NiGaF6 (R-3)

The starting structure is a calculated one, made by putting other elements into a structure from the Materials Project or the Crystallography Open Database and relaxing it with the learned potential PET-OMat.

PBEsol: plane-wave DFT (GPAW), gave the structure
r2SCAN: meta-GGA DFT (VASP), at the PBEsol geometry

Computing times, on virtual CPUs of a shared Intel Xeon server
Method | k-points | One run
PBEsol (GPAW) | 9×9×9 | 1.9 min on 8 CPUs
OFR2 (VASP) | 9×9×9 | not given
r2SCAN (VASP) | 9×9×9 | not given
HSE06 (VASP) | 5×5×5 | not given
One run is the wall time to compute the 8-atom cell from scratch, at fixed geometry with those k-points, plus any analysis of its bands, orbitals and charges, which differs between methods.

The density of states is a broadened average over interpolated bands, and can be 20% or more from the value at the Fermi level itself. The spins were started parallel.

data_NiGaF6
_symmetry_space_group_name_H-M 'R-3'
_symmetry_Int_Tables_number 148
_cell_length_a 4.863
_cell_length_b 4.863
_cell_length_c 13.088
_cell_angle_alpha 90
_cell_angle_beta 90
_cell_angle_gamma 120
loop_
_atom_site_label
_atom_site_fract_x
_atom_site_fract_y
_atom_site_fract_z
F1 0.0263 0.326 0.0826
Ni1 0 0 0
Ga1 0 0 0.5

Property | PBEsol | r2SCAN
Band gap (eV) | 0.00 | 0.76
Formation energy (eV/atom) | −2.021 | n/a
Spin moment per atom (μB) | 0.12 | 0.37
Volume per atom (Å³) | 11.17 | n/a
Density of states within 0.4 eV of E_F (states/eV per atom) | 0.36 | n/a

It has no band gap in PBEsol, and the states at the Fermi level are mainly Ni d and F p.

In PBEsol an antiparallel order lies 35 meV per Ni atom lower and has a gap of 0.29 eV.